Relaxed structures: SrCaOsH6

Films of SrCaOsH6 with (110) faces were cut to different thicknesses. Each has the bulk's composition, and bare surfaces. The in-plane lattice was held at the bulk's, and all atoms relaxed.

SrCaOsH6 (F-43m), relaxed in r2SCAN (VASP):
{"group": "F-43m", "cell": {"a": 7.435}, "sites": [["Ca", "4c", 0.25, 0.25, 0.25], ["H", "24f", 0, 0, 0.2317], ["Os", "4a", 0, 0, 0], ["Sr", "4d", 0.25, 0.25, 0.75]]}

The (110) surface of SrCaOsH6 (F-43m), 5.2 Å film, relaxed in r2SCAN (VASP):
18
Lattice="7.4352 0 0 0 5.2575 0 0 0 18.0378" pbc="T T F"
H 3.867 1.455 6.689
H 3.867 3.802 6.689
Sr 1.944 0 7.566
H 2.016 2.629 7.695
Os 3.737 2.629 7.945
Ca 5.317 0 8.004
H 5.443 2.629 7.981
H 7.351 1.238 8.884
H 7.351 4.019 8.884
H 3.634 1.391 9.153
H 3.634 3.867 9.153
Ca 1.599 2.629 10.034
Os 0.02 0 10.093
H 1.725 0 10.057
H 5.733 0 10.342
Sr 5.661 2.629 10.472
H 0.149 1.173 11.349
H 0.149 4.084 11.349

The (110) surface of SrCaOsH6 (F-43m), 5.2 Å film, relaxed in PBEsol (VASP):
18
Lattice="7.3674 0 0 0 5.2095 0 0 0 18.0378" pbc="T T F"
H 3.833 1.446 6.694
H 3.833 3.764 6.694
Sr 1.922 0 7.578
H 1.984 2.605 7.702
Ca 5.274 0 8.006
Os 3.703 2.605 7.958
H 5.413 2.605 7.983
H 7.279 1.248 8.876
H 7.279 3.962 8.876
H 3.596 1.357 9.162
H 3.596 3.853 9.162
Ca 1.59 2.605 10.031
Os 0.019 0 10.08
H 1.729 0 10.054
H 5.668 0 10.336
Sr 5.606 2.605 10.459
H 0.149 1.159 11.344
H 0.149 4.05 11.344

The (110) surface of SrCaOsH6 (F-43m), 7.8 Å film, relaxed in r2SCAN (VASP):
27
Lattice="7.4352 0 0 0 5.2575 0 0 0 20.6404" pbc="T T F"
H 3.79 1.426 6.574
H 3.79 3.832 6.574
Sr 1.927 0 7.652
H 2 2.629 7.727
H 5.46 2.629 7.749
Os 3.732 2.629 7.806
Ca 5.307 0 7.903
H 3.679 1.385 9.01
H 3.679 3.873 9.01
H 0.017 1.195 9.075
H 0.017 4.063 9.075
Os 0.014 0 10.32
H 1.727 0 10.32
H 5.721 0 10.32
Ca 1.903 2.629 10.32
Sr 5.625 2.629 10.32
H 0.017 1.195 11.565
H 3.679 1.385 11.631
H 3.679 3.873 11.631
H 0.017 4.063 11.565
Ca 5.307 0 12.738
Os 3.732 2.629 12.834
H 2 2.629 12.913
H 5.46 2.629 12.891
Sr 1.927 0 12.988
H 3.79 1.426 14.067
H 3.79 3.832 14.067

The (110) surface of SrCaOsH6 (F-43m), 7.8 Å film, relaxed in PBEsol (VASP):
27
Lattice="7.3674 0 0 0 5.2095 0 0 0 20.6404" pbc="T T F"
H 3.755 1.415 6.589
H 3.755 3.795 6.589
Sr 1.908 0 7.674
H 1.965 2.605 7.745
Os 3.696 2.605 7.831
H 5.423 2.605 7.761
Ca 5.261 0 7.919
H 3.642 1.359 9.038
H 3.642 3.851 9.038
H 0.021 1.198 9.076
H 0.021 4.012 9.076
Os 0.018 0 10.32
H 1.735 0 10.32
H 5.655 0 10.32
Ca 1.881 2.605 10.32
Sr 5.573 2.605 10.32
H 0.021 1.198 11.565
H 3.642 1.359 11.603
H 3.642 3.851 11.603
H 0.021 4.012 11.565
Ca 5.261 0 12.721
Os 3.696 2.605 12.81
H 1.965 2.605 12.895
H 5.423 2.605 12.88
Sr 1.908 0 12.967
H 3.755 1.415 14.052
H 3.755 3.795 14.052

The (110) surface of SrCaOsH6 (F-43m), 10.4 Å film, relaxed in r2SCAN (VASP):
36
Lattice="7.4352 0 0 0 5.2575 0 0 0 23.243" pbc="T T F"
H 3.811 1.433 6.59
H 3.811 3.824 6.59
Sr 1.928 0 7.589
H 1.997 2.629 7.71
Os 3.728 2.629 7.828
H 5.45 2.629 7.804
Ca 5.314 0 7.922
H 7.408 1.214 8.985
H 3.663 1.383 9.031
H 3.663 3.874 9.031
H 7.408 4.044 8.985
Os 0.012 0 10.209
H 1.729 0 10.172
Ca 1.859 2.629 10.244
H 5.724 0 10.315
Sr 5.594 2.629 10.377
H 0.05 1.202 11.442
H 0.05 4.055 11.442
H 3.767 1.427 11.801
H 3.767 3.831 11.801
Sr 1.876 0 12.866
H 2.007 2.629 12.928
Ca 5.577 0 12.999
Os 3.73 2.629 13.034
H 5.446 2.629 13.071
H 7.381 1.245 14.212
H 7.381 4.012 14.212
H 3.69 1.415 14.258
H 3.69 3.843 14.258
Ca 1.596 2.629 15.321
Os 0.011 0 15.415
H 1.732 0 15.439
H 5.715 0 15.533
Sr 5.646 2.629 15.654
H 0.093 1.196 16.653
H 0.093 4.062 16.653

The (110) surface of SrCaOsH6 (F-43m), 10.4 Å film, relaxed in PBEsol (VASP):
36
Lattice="7.3674 0 0 0 5.2095 0 0 0 23.243" pbc="T T F"
H 3.777 1.421 6.622
H 3.777 3.788 6.622
Sr 1.908 0 7.628
H 1.964 2.605 7.746
H 5.416 2.605 7.833
Os 3.693 2.605 7.868
Ca 5.271 0 7.951
H 7.339 1.22 8.998
H 7.339 3.989 8.998
H 3.627 1.355 9.072
H 3.627 3.854 9.072
Os 0.012 0 10.22
H 1.732 0 10.182
H 5.655 0 10.329
Ca 1.84 2.605 10.257
Sr 5.543 2.605 10.388
H 0.05 1.2 11.457
H 0.05 4.009 11.457
H 3.733 1.404 11.786
H 3.733 3.805 11.786
Sr 1.859 0 12.855
H 1.972 2.605 12.914
Ca 5.524 0 12.986
Os 3.696 2.605 13.023
H 5.416 2.605 13.061
H 7.311 1.25 14.171
H 3.656 1.385 14.245
H 3.656 3.825 14.245
H 7.311 3.96 14.171
Ca 1.588 2.605 15.292
Os 0.01 0 15.375
H 1.733 0 15.41
H 5.647 0 15.497
Sr 5.592 2.605 15.615
H 0.094 1.183 16.621
H 0.094 4.026 16.621
